Computed properties of NaLi2MoO3F3 (R3)

This crystal was built from Na3MoO3F3 (R3) by replacing 66.7% of the Na by Li in an ordered pattern.

PBEsol: plane-wave DFT (Quantum ESPRESSO), gave the structure
HSE06: hybrid DFT (VASP), relaxed for itself
CHGNet 0.3.0: machine-learned potential, relaxed for itself

Computing times, on virtual CPUs of a shared Intel Xeon server
Method | k-points | One run
PBEsol (Quantum ESPRESSO) | 5×5×5 | 3.1 min on 1 CPU
r2SCAN (VASP) | 5×5×5 | not given
HSE06 (VASP) | 3×3×3 | not given
RPA@r2SCAN (VASP) | n/a | not given
CHGNet 0.3.0 | n/a | under 1 s on 1 CPU
One run is the wall time to compute the 10-atom cell from scratch, at fixed geometry with those k-points, plus any analysis of its bands, orbitals and charges, which differs between methods. Semilocal runs correct the energies, forces and stresses of HSE06 (VASP) for a coarse k-mesh, and a single run's time leaves them out. The RPA's time for a cell covers about twenty starts of its program, on the primitive cell and several k-meshes, which count as one run.

The HSE06 k-mesh is coarse, which can put its gap about 0.05 eV off.

The crystal is trigonal (R3). Its primitive cell in POSCAR format:
NaLi2MoO3F3
1.0
2.6017 1.5021 4.7846
-2.6017 1.5021 4.7846
0 -3.0042 4.7846
O F Li Na Mo
3 3 2 1 1
Direct
0.9104 0.2154 0.5267
0.2154 0.5267 0.9104
0.5267 0.9104 0.2154
0.3345 0.1145 0.671
0.1145 0.671 0.3345
0.671 0.3345 0.1145
0.9852 0.9852 0.9852
0.4828 0.4828 0.4828
0.7715 0.7715 0.7715
0.2672 0.2672 0.2672

Property | PBEsol | HSE06 | CHGNet 0.3.0
Band gap (eV) | 4.09 | 5.79 | n/a
Formation energy (eV/atom) | −2.522 | −2.565 | n/a
Volume per atom (Å³) | 11.22 | 11.35 | 11.89
Bulk modulus (GPa) | 54 | n/a | 39
Harmonic-mean electron mass (m_e) | n/a | 4.338 | n/a
Shear modulus (GPa) | 30 | n/a | 18

In PBEsol the gap is indirect; the valence edge is mainly O p; the conduction edge is mainly Mo d. Local-orbital LDA in the program SIESTA disagrees on the harmonic-mean electron mass, giving 5.573 m_e.

At 0 K, PBEsol finds no imaginary vibration at the zone centre. The RPA's numerical error is about 5 meV per atom in a crystal with a clear gap and 15 in one without, or at times three times that, so it doesn't resolve smaller differences. In RPA@r2SCAN (VASP), at the PBEsol geometry and so with some strain energy, this crystal's formation energy from the elements is −2.589 eV/atom, and its energy of mixing from Na3MoO3F3 and Li3MoO3F3 in the R3 structure is 6.4 meV/atom.